Computed properties of Hg2Pb5S4Se3 (R3m)

Hg2Pb5S4Se3 was built from Mg2Pb5S4Se3 (R3m; itself made from PbS by substitution) by replacing Mg by Hg.

Our DFT code relaxed the cell in PBEsol, with our DFT code's soft PAW datasets, plane waves to 420 eV, Gaussian smearing of 0.02 eV. A copy was also relaxed with the hybrid HSE06 (our DFT code) and the machine-learned potential PET-OMat-S.

Computing times, on virtual CPUs of a shared AMD EPYC server
Method | k-points | One run
PBEsol (our DFT code) | 7×7×7 | 2.9 min on 1 CPU
r2SCAN (our DFT code) | 7×7×7 | 2.1 min on 2 CPUs
HSE06 (our DFT code) | 4×4×4 | 65 s on 6 CPUs
HISS (our DFT code) | 4×4×4 | 71 s on 6 CPUs
HSE06 (VASP) | 4×4×4 | not given
PET-OMat-S | n/a | under 1 s on 1 CPU
One run is the wall time to compute the 14-atom cell from scratch, at fixed geometry with those k-points, plus any analysis of its bands, orbitals and charges, which differs between methods. Semilocal runs correct the energies, forces and stresses of HSE06 (our DFT code) and HISS (our DFT code) for a coarse k-mesh, and a single run's time leaves them out.

A machine-learned potential finds that this structure, once disturbed, distorts and gains at least 46 meV per atom. Spin-orbit coupling is left out of the properties listed below, though the crystal holds Hg and Pb. The formation energy's elemental references include the S8 molecule. The HSE06 k-mesh is coarse, which can put its gap about 0.1 eV off.

data_Hg2Pb5S4Se3
_symmetry_space_group_name_H-M 'R3m'
_symmetry_Int_Tables_number 160
_cell_length_a 4.165
_cell_length_b 4.165
_cell_length_c 70.27
_cell_angle_alpha 90
_cell_angle_beta 90
_cell_angle_gamma 120
loop_
_atom_site_label
_atom_site_fract_x
_atom_site_fract_y
_atom_site_fract_z
Hg1 0 0 0.0002
Hg2 0 0 0.1408
S1 0 0 0.0722
S2 0 0 0.7871
S3 0 0 0.2128
S4 0 0 0.6464
Se1 0 0 0.3552
Se2 0 0 0.4959
Se3 0 0 0.9297
Pb1 0 0 0.7149
Pb2 0 0 0.4298
Pb3 0 0 0.8554
Pb4 0 0 0.5704
Pb5 0 0 0.2892

Property | Method and value
Band gap (eV) | PBEsol gives 0.42, HSE06 gives 1.13
Formation energy (eV/atom) | PBEsol gives −0.405, HSE06 gives −0.423, PET-OMat-S gives −0.380
Volume per atom (Å³) | PBEsol gives 25.14, HSE06 gives 26.32, PET-OMat-S gives 26.89
Harmonic-mean hole mass (m_e) | PBEsol gives 0.39, HSE06 gives 0.66

In PBEsol the gap is nearly direct; the valence edge is mainly S p, Se p and Pb s.

At 0 K, PET-OMat-S finds it unstable, with imaginary vibration at the zone centre (down to 44i cm⁻¹).